Magnetic moments of PrNiP (P63/mmc)

The starting structure is Materials Project mp-1102807.

Method
VASP relaxed the atoms and the lattice in PBE, with PBE PAW potentials (P, Ni_pv, Pr_3), a 520 eV cutoff, Gaussian smearing of 0.1 eV and 8×8×2 k-points along the computed cell's own vectors. The spins are collinear and spin–orbit coupling is left out, so no moment has an orbital part. An atom's moment is the part within a sphere round it, so the atoms' moments needn't add up to the cell's.

Computing times, on virtual CPUs of a shared Intel Xeon server
Method | k-points | Work | Runs | Total CPU time
PBE (VASP) | 8×8×2 | 1 cell of 12 atoms, relaxed | 7 | 6.7 h
A total includes any relaxation, mostly from another method's geometry, and further runs for band edges, spin states, other properties or references, whose cells and meshes can differ.

The 4f electrons of Pr are frozen in the core, as in Pr³⁺, so no computed moment includes theirs. By Hund's rules the free ion has 3.2 μB, from spin and orbit together, and a crystal's field can lower that. The PBE formation energy is against the pure elements, each relaxed by the same method, and has no fitted corrections. In a test on known compounds, such values lay typically 0.05 eV per atom from measured enthalpies, and over 0.18 in one case of ten. It doesn't show whether the crystal is stable against other compounds.

Results
Net spin moment of the 12-atom cell, without the 4f electrons of Pr: PBE gives 0.00 μB
Formation energy: PBE gives −1.143 eV/atom
Volume: PBE gives 18.69 Å³ per atom

In PBE the state given has no atom with a moment of 0.1 μB or more, and no gap or one of under 0.1 eV. Its spins started with sizes of 1.5 μB on Ni. The crystal was first relaxed from a start with parallel spins, and two other patterns of signs were then tried at that geometry. Both ended with much the same moments as the first. An order that wasn't tried may lie lower. The relaxation kept the symmetry of the atoms and their starting spins. Any distortions of under 0.02 Å were then averaged out.

Structure
The crystal is hexagonal, P63/mmc (No. 194), with a = 3.979 Å, c = 16.359 Å. These and the sites are of the conventional cell, and the computed one has 12 atoms.

Element | Site | Position | Spin moment in PBE, without the 4f electrons of Pr (μB)
P | 4f | 2/3, 1/3, 0.1256 | 0.00
Ni | 4f | 1/3, 2/3, 0.1238 | 0.00
Pr | 2a | 0, 0, 0 | 0.00
Pr | 2b | 0, 0, 1/4 | 0.00